Relaxed structures: ScInS3

In ScInS3, a fraction x of the In atoms was replaced by Ga. Every composition used one cell of 10 atoms with 2 of these sites, and the atoms and the lattice relaxed.

ScInS3 (P21/m), relaxed in rev-vdW-DF2 (VASP):
{"group": "P2_1/m", "cell": {"a": 6.468, "b": 3.844, "c": 9.857, "beta": 97.89}, "sites": [["In", "2e", 0.4965, 0.25, 0.283], ["S", "2e", 0.1305, 0.75, 0.7138], ["S", "2e", 0.2358, 0.25, 0.055], ["S", "2e", 0.3192, 0.75, 0.3746], ["Sc", "2e", 0.0246, 0.75, 0.162]]}

ScInS3 (P21/m), relaxed in optB88-vdW (CP2K):
{"group": "P2_1/m", "cell": {"a": 6.518, "b": 3.853, "c": 9.833, "beta": 97.67}, "sites": [["In", "2e", 0.4979, 0.75, 0.7197], ["S", "2e", 0.1241, 0.75, 0.7111], ["S", "2e", 0.2335, 0.25, 0.0529], ["S", "2e", 0.3224, 0.75, 0.3726], ["Sc", "2e", 0.0272, 0.75, 0.1624]]}

Sc2InGaS6 (Pm), relaxed in rVV10 (our DFT code):
{"group": "Pm", "cell": {"a": 6.391, "b": 3.811, "c": 10.024, "beta": 97.78}, "sites": [["Ga", "1b", 0.5283, 0.5, 0.7241], ["In", "1a", 0.4807, 0, 0.2924], ["S", "1a", 0.2321, 0, 0.0563], ["S", "1a", 0.6681, 0, 0.631], ["S", "1a", 0.8536, 0, 0.2794], ["S", "1b", 0.1735, 0.5, 0.7199], ["S", "1b", 0.2929, 0.5, 0.3775], ["S", "1b", 0.7647, 0.5, 0.9311], ["Sc", "1a", 0.9935, 0, 0.8318], ["Sc", "1b", 0.0126, 0.5, 0.1564]]}

Sc2InGaS6 (Pm), relaxed in r2SCAN+D3(BJ) (our DFT code):
{"group": "Pm", "cell": {"a": 6.319, "b": 3.766, "c": 9.997, "beta": 98.07}, "sites": [["Ga", "1b", 0.5324, 0.5, 0.7263], ["In", "1a", 0.4761, 0, 0.2883], ["S", "1a", 0.2317, 0, 0.0575], ["S", "1a", 0.6657, 0, 0.6329], ["S", "1a", 0.8477, 0, 0.2762], ["S", "1b", 0.1795, 0.5, 0.7239], ["S", "1b", 0.296, 0.5, 0.3761], ["S", "1b", 0.7654, 0.5, 0.9301], ["Sc", "1a", 0.993, 0, 0.8311], ["Sc", "1b", 0.0126, 0.5, 0.1576]]}

Sc2InGaS6 (Pm), relaxed in rev-vdW-DF2 (VASP):
{"group": "Pm", "cell": {"a": 6.317, "b": 3.768, "c": 9.96, "beta": 97.39}, "sites": [["Ga", "1b", 0.5273, 0.5, 0.7279], ["In", "1a", 0.4813, 0, 0.2854], ["S", "1a", 0.2363, 0, 0.0528], ["S", "1a", 0.6664, 0, 0.6331], ["S", "1a", 0.8586, 0, 0.2821], ["S", "1b", 0.1699, 0.5, 0.7193], ["S", "1b", 0.2963, 0.5, 0.3756], ["S", "1b", 0.7593, 0.5, 0.9351], ["Sc", "1a", 0.9877, 0, 0.8323], ["Sc", "1b", 0.017, 0.5, 0.1563]]}

Sc2InGaS6 (Pm), relaxed in r2SCAN+rVV10 (VASP):
{"group": "Pm", "cell": {"a": 6.32, "b": 3.769, "c": 10.012, "beta": 97.96}, "sites": [["Ga", "1b", 0.5318, 0.5, 0.7267], ["In", "1a", 0.4768, 0, 0.2871], ["S", "1a", 0.2329, 0, 0.0567], ["S", "1a", 0.6652, 0, 0.6331], ["S", "1a", 0.8494, 0, 0.2778], ["S", "1b", 0.1781, 0.5, 0.7229], ["S", "1b", 0.2973, 0.5, 0.3757], ["S", "1b", 0.7634, 0.5, 0.9309], ["Sc", "1a", 0.9918, 0, 0.8313], ["Sc", "1b", 0.0132, 0.5, 0.1577]]}

Sc2InGaS6 (Pm), relaxed in optB88-vdW (CP2K):
{"group": "Pm", "cell": {"a": 6.362, "b": 3.778, "c": 9.95, "beta": 96.71}, "sites": [["Ga", "1b", 0.5299, 0.5, 0.7305], ["In", "1a", 0.4794, 0, 0.2839], ["S", "1a", 0.232, 0, 0.0516], ["S", "1a", 0.6706, 0, 0.634], ["S", "1a", 0.857, 0, 0.2823], ["S", "1b", 0.1715, 0.5, 0.7189], ["S", "1b", 0.2916, 0.5, 0.3747], ["S", "1b", 0.7633, 0.5, 0.9362], ["Sc", "1a", 0.989, 0, 0.8314], ["Sc", "1b", 0.0158, 0.5, 0.1565]]}

ScGaS3 (P21/m), relaxed in HSE06+D3 (VASP):
{"group": "P2_1/m", "cell": {"a": 6.166, "b": 3.688, "c": 10.194, "beta": 97.15}, "sites": [["Ga", "2e", 0.4564, 0.25, 0.2698], ["S", "2e", 0.184, 0.75, 0.7254], ["S", "2e", 0.2355, 0.25, 0.0644], ["S", "2e", 0.3152, 0.75, 0.3612], ["Sc", "2e", 0.0018, 0.75, 0.162]]}

ScGaS3 (P21/m), relaxed in rVV10 (our DFT code):
{"group": "P2_1/m", "cell": {"a": 6.212, "b": 3.731, "c": 10.054, "beta": 97.02}, "sites": [["Ga", "2e", 0.4642, 0.25, 0.2756], ["S", "2e", 0.1733, 0.75, 0.7182], ["S", "2e", 0.2415, 0.25, 0.062], ["S", "2e", 0.3173, 0.75, 0.3682], ["Sc", "2e", 0.0051, 0.75, 0.1625]]}

ScGaS3 (P21/m), relaxed in r2SCAN+D3(BJ) (our DFT code):
{"group": "P2_1/m", "cell": {"a": 6.142, "b": 3.684, "c": 10.041, "beta": 97.3}, "sites": [["Ga", "2e", 0.4601, 0.25, 0.2724], ["S", "2e", 0.179, 0.75, 0.722], ["S", "2e", 0.2412, 0.25, 0.0631], ["S", "2e", 0.3198, 0.75, 0.3658], ["Sc", "2e", 0.0054, 0.75, 0.163]]}

ScGaS3 (P21/m), relaxed in SCAN+rVV10 (VASP):
{"group": "P2_1/m", "cell": {"a": 6.151, "b": 3.683, "c": 10.037, "beta": 96.98}, "sites": [["Ga", "2e", 0.4585, 0.25, 0.2714], ["S", "2e", 0.1802, 0.75, 0.721], ["S", "2e", 0.2415, 0.25, 0.0623], ["S", "2e", 0.3176, 0.75, 0.3656], ["Sc", "2e", 0.0049, 0.75, 0.1631]]}
